Relaxed structures: RuTi

The outermost plane of Ti on both faces of a (110) film of RuTi was replaced by Al, Nb or Ta. The film has 8 atoms in its cell. They relaxed, at the in-plane lattice that an earlier step gave it.

A (110) film of RuTi, about 9 Å thick, relaxed in PBE (Quantum ESPRESSO):
8
Lattice="3.0797 0 0 0 4.3553 0 0 0 19.533" pbc="T T F"
Ti 0 2.178 6.507
Ru 1.54 0 6.627
Ti 0 0 8.646
Ru 1.54 2.178 8.678
Ru 1.54 0 10.855
Ti 0 2.178 10.887
Ru 1.54 2.178 12.906
Ti 0 0 13.026

A (110) film of RuTi, about 9 Å thick, with Al for the outermost Ti, relaxed in PBE (Quantum ESPRESSO):
8
Lattice="3.0797 0 0 0 4.3553 0 0 0 19.5236" pbc="T T F"
Ru 1.54 0 6.61
Al 0 2.178 6.607
Ti 0 0 8.608
Ru 1.54 2.178 8.731
Ru 1.54 0 10.792
Ti 0 2.178 10.916
Al 0 0 12.917
Ru 1.54 2.178 12.914

A (110) film of RuTi, about 9 Å thick, with Nb for the outermost Ti, relaxed in PBE (Quantum ESPRESSO):
8
Lattice="3.0797 0 0 0 4.3553 0 0 0 19.5236" pbc="T T F"
Nb 0 2.178 6.363
Ru 1.54 0 6.614
Ru 1.54 2.178 8.645
Ti 0 0 8.656
Ru 1.54 0 10.879
Ti 0 2.178 10.867
Ru 1.54 2.178 12.91
Nb 0 0 13.16

A (110) film of RuTi, about 9 Å thick, with Ta for the outermost Ti, relaxed in PBE (Quantum ESPRESSO):
8
Lattice="3.0797 0 0 0 4.3553 0 0 0 19.5236" pbc="T T F"
Ta 0 2.178 6.386
Ru 1.54 0 6.599
Ti 0 0 8.649
Ru 1.54 2.178 8.651
Ru 1.54 0 10.873
Ti 0 2.178 10.874
Ru 1.54 2.178 12.924
Ta 0 0 13.138
